Computed properties of ZrTiS6 (P-1)

ZrTiS6 was derived from ZrTe3 (P21/m) by replacing 50% of the Zr by Ti in an ordered pattern, then replacing Te by S.

Structure relaxed by r2SCAN+D3(BJ) in our DFT code. Relaxed separately: the hybrid HSE06+D3(BJ) (our DFT code) and rVV10 (our DFT code).

Computing times, on virtual CPUs of a shared AMD EPYC server
Method | k-points | One run
r2SCAN+D3(BJ) (our DFT code) | 6×6×4 | 2.2 min on 2 CPUs
r2SCAN+D3(BJ) (VASP) | 6×6×4 | not given
rVV10 (our DFT code) | 6×6×4 | 1.9 min on 1 CPU
r2SCAN (our DFT code) | 6×6×4 | 1.7 min on 2 CPUs
HISS (our DFT code) | 3×3×2 | 44 s on 2 CPUs
HSE06+D3(BJ) (our DFT code) | 6×6×4 | 70 s on 8 CPUs
One run is the wall time to compute the 16-atom cell from scratch, at fixed geometry with those k-points, plus any analysis of its bands, orbitals and charges, which differs between methods.

The formation energy's elemental references include the S8 molecule. HSE06+D3(BJ) (our DFT code): In tests on layered crystals, this functional made a layer's own lattice about 1% too small, and put the layers about 3% too close.

data_ZrTiS6
_symmetry_space_group_name_H-M 'P-1'
_symmetry_Int_Tables_number 2
_cell_length_a 6.154
_cell_length_b 6.175
_cell_length_c 9.551
_cell_angle_alpha 96.72
_cell_angle_beta 107.76
_cell_angle_gamma 110.23
loop_
_atom_site_label
_atom_site_fract_x
_atom_site_fract_y
_atom_site_fract_z
Ti1 0.1569 0.9401 0.3469
Zr1 0.6562 0.4396 0.3458
S1 0.2898 0.2666 0.8279
S2 0.1862 0.2146 0.1769
S3 0.3863 0.0117 0.1692
S4 0.0847 0.4667 0.8271
S5 0.5267 0.2584 0.5525
S6 0.0375 0.7823 0.5523

Property | Method and value
Band gap (eV) | r2SCAN+D3(BJ) gives 0.95, HSE06+D3(BJ) gives 1.48, rVV10 gives 0.72
Formation energy (eV/atom) | r2SCAN+D3(BJ) gives −1.381, HSE06+D3(BJ) gives −1.414, rVV10 gives −1.253
Volume per atom (Å³) | r2SCAN+D3(BJ) gives 19.63, HSE06+D3(BJ) gives 18.56, rVV10 gives 20.28
Harmonic-mean electron mass (m_e) | r2SCAN+D3(BJ) gives 0.901, HSE06+D3(BJ) gives 0.771, rVV10 gives 0.951

In r2SCAN+D3(BJ) the gap is nearly direct; the valence edge is mainly S p; the conduction edge is mainly Ti d and Zr d. The hybrid HISS in our DFT code disagrees on the band gap, giving 1.94 eV.